Relaxed structures: Ba2Ca2PBiO

In Ba2Ca2PBiO, one Ba atom in 10 (6-fold site) was replaced by K, Rb or Sr. All runs used one cell of 35 atoms, in which the atoms and the lattice relaxed.

Ba2Ca2PBiO (I4mm), relaxed in r2SCAN:
{"group": "I4mm", "cell": {"a": 4.789, "c": 17.527}, "sites": [["Ba", "2a", 0, 0, 0.0008], ["Ba", "2a", 0, 0, 0.3407], ["Bi", "2a", 0, 0, 0.7906], ["Ca", "4b", 0, 0.5, 0.1564], ["O", "2a", 0, 0, 0.152], ["P", "2a", 0, 0, 0.5413]]}

Ba2Ca2PBiO (I4mm), relaxed in PBEsol:
{"group": "I4mm", "cell": {"a": 4.733, "c": 17.323}, "sites": [["Ba", "2a", 0, 0, 0.0006], ["Ba", "2a", 0, 0, 0.3415], ["Bi", "2a", 0, 0, 0.7909], ["Ca", "4b", 0, 0.5, 0.1563], ["O", "2a", 0, 0, 0.1516], ["P", "2a", 0, 0, 0.541]]}

Ba2Ca2PBiO (I4mm), relaxed in HSE06:
{"group": "I4mm", "cell": {"a": 4.782, "c": 17.539}, "sites": [["Ba", "2a", 0, 0, 0.0011], ["Ba", "2a", 0, 0, 0.3412], ["Bi", "2a", 0, 0, 0.7912], ["Ca", "4b", 0, 0.5, 0.1563], ["O", "2a", 0, 0, 0.1511], ["P", "2a", 0, 0, 0.541]]}

K substituting for Ba (6-fold site) in Ba2Ca2PBiO (I4mm), 1 in 10, relaxed in r2SCAN:
{"group": "I4", "cell": {"a": 10.658, "c": 17.644}, "sites": [["Ba", "2a", 0, 0, 0.4001], ["Ba", "8c", 0.0989, 0.7051, 0.8997], ["Ba", "8c", 0.1009, 0.6985, 0.5596], ["Bi", "2a", 0, 0, 0.6072], ["Bi", "8c", 0.1004, 0.7, 0.109], ["Ca", "4b", 0, 0.5, 0.2453], ["Ca", "8c", 0.0993, 0.1991, 0.2441], ["Ca", "8c", 0.0999, 0.2003, 0.7433], ["K", "2a", 0, 0, 0.0575], ["O", "2a", 0, 0, 0.2535], ["O", "8c", 0.1008, 0.6996, 0.7476], ["P", "2a", 0, 0, 0.8518], ["P", "8c", 0.1006, 0.6989, 0.3589]]}

K substituting for Ba (6-fold site) in Ba2Ca2PBiO (I4mm), 1 in 10, relaxed in PBEsol:
{"group": "I4", "cell": {"a": 10.536, "c": 17.439}, "sites": [["Ba", "2a", 0, 0, 0.6004], ["Ba", "8c", 0.0988, 0.7051, 0.0998], ["Ba", "8c", 0.1009, 0.6986, 0.7587], ["Bi", "2a", 0, 0, 0.8071], ["Bi", "8c", 0.1005, 0.6997, 0.3086], ["Ca", "4b", 0, 0.5, 0.4453], ["Ca", "8c", 0.0993, 0.1993, 0.4443], ["Ca", "8c", 0.0999, 0.2003, 0.9433], ["K", "2a", 0, 0, 0.2568], ["O", "2a", 0, 0, 0.4538], ["O", "8c", 0.1008, 0.6996, 0.9481], ["P", "2a", 0, 0, 0.0521], ["P", "8c", 0.1006, 0.699, 0.5592]]}

K substituting for Ba (6-fold site) in Ba2Ca2PBiO (I4mm), 1 in 10, relaxed in HSE06:
{"group": "I4", "cell": {"a": 10.645, "c": 17.675}, "sites": [["Ba", "2a", 0, 0, 0.5997], ["Ba", "8c", 0.0989, 0.705, 0.0992], ["Ba", "8c", 0.1013, 0.6985, 0.7581], ["Bi", "2a", 0, 0, 0.8067], ["Bi", "8c", 0.1006, 0.6995, 0.3086], ["Ca", "4b", 0, 0.5, 0.4457], ["Ca", "8c", 0.0994, 0.1993, 0.4445], ["Ca", "8c", 0.0998, 0.2002, 0.9436], ["K", "2a", 0, 0, 0.2553], ["O", "2a", 0, 0, 0.4546], ["O", "8c", 0.1008, 0.6995, 0.949], ["P", "2a", 0, 0, 0.0518], ["P", "8c", 0.1007, 0.6989, 0.5594]]}

Rb substituting for Ba (6-fold site) in Ba2Ca2PBiO (I4mm), 1 in 10, relaxed in r2SCAN:
{"group": "I4", "cell": {"a": 10.674, "c": 17.692}, "sites": [["Ba", "2a", 0, 0, 0.5999], ["Ba", "8c", 0.0996, 0.7035, 0.0992], ["Ba", "8c", 0.1015, 0.699, 0.7598], ["Bi", "2a", 0, 0, 0.8071], ["Bi", "8c", 0.1009, 0.6973, 0.3098], ["Ca", "4b", 0, 0.5, 0.4454], ["Ca", "8c", 0.0994, 0.2001, 0.9436], ["Ca", "8c", 0.0996, 0.199, 0.4441], ["O", "2a", 0, 0, 0.4537], ["O", "8c", 0.1013, 0.6996, 0.9483], ["P", "2a", 0, 0, 0.05], ["P", "8c", 0.1005, 0.6988, 0.559], ["Rb", "2a", 0, 0, 0.252]]}

Rb substituting for Ba (6-fold site) in Ba2Ca2PBiO (I4mm), 1 in 10, relaxed in PBEsol:
{"group": "I4", "cell": {"a": 10.55, "c": 17.481}, "sites": [["Ba", "2a", 0, 0, 0.6002], ["Ba", "8c", 0.0995, 0.7036, 0.0995], ["Ba", "8c", 0.1015, 0.6991, 0.7589], ["Bi", "2a", 0, 0, 0.807], ["Bi", "8c", 0.1009, 0.6972, 0.3094], ["Ca", "4b", 0, 0.5, 0.4455], ["Ca", "8c", 0.0995, 0.2001, 0.9436], ["Ca", "8c", 0.0996, 0.1991, 0.4442], ["O", "2a", 0, 0, 0.4539], ["O", "8c", 0.1012, 0.6995, 0.9488], ["P", "2a", 0, 0, 0.0504], ["P", "8c", 0.1005, 0.6989, 0.5593], ["Rb", "2a", 0, 0, 0.2517]]}

Rb substituting for Ba (6-fold site) in Ba2Ca2PBiO (I4mm), 1 in 10, relaxed in HSE06:
{"group": "I4", "cell": {"a": 10.66, "c": 17.722}, "sites": [["Ba", "2a", 0, 0, 0.3995], ["Ba", "8c", 0.0995, 0.7036, 0.8988], ["Ba", "8c", 0.1018, 0.699, 0.5583], ["Bi", "2a", 0, 0, 0.6065], ["Bi", "8c", 0.1011, 0.6969, 0.1094], ["Ca", "4b", 0, 0.5, 0.2458], ["Ca", "8c", 0.0994, 0.2, 0.7439], ["Ca", "8c", 0.0997, 0.1991, 0.2445], ["O", "2a", 0, 0, 0.2546], ["O", "8c", 0.1013, 0.6994, 0.7498], ["P", "2a", 0, 0, 0.8501], ["P", "8c", 0.1006, 0.6989, 0.3595], ["Rb", "2a", 0, 0, 0.0507]]}

Sr substituting for Ba (6-fold site) in Ba2Ca2PBiO (I4mm), 1 in 10, relaxed in r2SCAN:
{"group": "I4", "cell": {"a": 10.684, "c": 17.499}, "sites": [["Ba", "2a", 0, 0, 0.5985], ["Ba", "8c", 0.097, 0.7066, 0.1001], ["Ba", "8c", 0.0998, 0.6988, 0.7577], ["Bi", "2a", 0, 0, 0.8076], ["Bi", "8c", 0.0996, 0.7021, 0.3086], ["Ca", "4b", 0, 0.5, 0.4443], ["Ca", "8c", 0.1001, 0.1999, 0.9419], ["Ca", "8c", 0.1008, 0.2026, 0.4444], ["O", "2a", 0, 0, 0.44], ["O", "8c", 0.0991, 0.7001, 0.9474], ["P", "2a", 0, 0, 0.0565], ["P", "8c", 0.1001, 0.701, 0.5583], ["Sr", "2a", 0, 0, 0.2838]]}

Sr substituting for Ba (6-fold site) in Ba2Ca2PBiO (I4mm), 1 in 10, relaxed in PBEsol:
{"group": "I4", "cell": {"a": 10.561, "c": 17.292}, "sites": [["Ba", "2a", 0, 0, 0.5987], ["Ba", "8c", 0.0969, 0.7068, 0.1003], ["Ba", "8c", 0.0999, 0.6988, 0.7567], ["Bi", "2a", 0, 0, 0.8074], ["Bi", "8c", 0.0998, 0.7017, 0.3083], ["Ca", "4b", 0, 0.5, 0.4444], ["Ca", "8c", 0.1002, 0.2, 0.942], ["Ca", "8c", 0.1007, 0.2025, 0.4446], ["O", "2a", 0, 0, 0.4402], ["O", "8c", 0.0991, 0.7001, 0.948], ["P", "2a", 0, 0, 0.0571], ["P", "8c", 0.1002, 0.7011, 0.5586], ["Sr", "2a", 0, 0, 0.2828]]}

Sr substituting for Ba (6-fold site) in Ba2Ca2PBiO (I4mm), 1 in 10, relaxed in HSE06:
{"group": "I4", "cell": {"a": 10.669, "c": 17.509}, "sites": [["Ba", "2a", 0, 0, 0.5982], ["Ba", "8c", 0.097, 0.7069, 0.0998], ["Ba", "8c", 0.0998, 0.6988, 0.7571], ["Bi", "2a", 0, 0, 0.8069], ["Bi", "8c", 0.0997, 0.7018, 0.308], ["Ca", "4b", 0, 0.5, 0.4445], ["Ca", "8c", 0.1001, 0.1999, 0.942], ["Ca", "8c", 0.1009, 0.2026, 0.4445], ["O", "2a", 0, 0, 0.4405], ["O", "8c", 0.0991, 0.7001, 0.9484], ["P", "2a", 0, 0, 0.0565], ["P", "8c", 0.1002, 0.7011, 0.5586], ["Sr", "2a", 0, 0, 0.2838]]}
